Orthorhombic ZrHfGe2 from first principles

ZrHfGe2 was derived from ZrTiGe2 (Pmm2; itself made from TiSi by substitution) by replacing Ti by Ta, then replacing Ta by Hf.

Structure relaxed by PBE in the program VASP. Relaxed separately: the machine-learned potential PET-OMat-S.

Computing times, on virtual CPUs of a shared server
Method | k-points | One run
PBE (VASP) | 11×11×11 | 2.7 min on 2 CPUs
PET-OMat-S | n/a | under 1 s on 1 CPU
One run is the wall time to compute the 4-atom cell from scratch, at fixed geometry with those k-points, plus any analysis of its bands, orbitals and charges, which differs between methods.

A machine-learned potential finds that this structure, once disturbed, distorts and gains at least 6 meV per atom. The density of states is a broadened average over interpolated bands, and can be 20% or more from the value at the Fermi level itself. The Fermi velocity is from interpolated bands, which at times puts it 10 to 20% too low.

The crystal is orthorhombic (Immm). Its primitive cell in extended XYZ format, in Å:
4
Lattice="-1.9834 -3.8324 2.523 1.9834 -3.8324 -2.523 1.9834 3.8324 2.523" pbc="T T T"
Hf 0 -3.832 0.256
Ge 0 -1.91 2.779
Ge 1.983 -1.923 0.256
Zr 0 0 0.256

Method | Formation energy (eV/atom) | Volume per atom (Å³) | Density of states at E_F (states/eV per atom) | Mean Fermi velocity (10⁵ m/s)
PBE | −0.538 | 19.18 | 0.40 | 5.0
PET-OMat-S | −0.543 | 19.16 | n/a | n/a

It has no band gap in PBE, and the states at the Fermi level are mainly Zr d and Hf d.

At 0 K, PET-OMat-S finds almost no stiffness against one strain.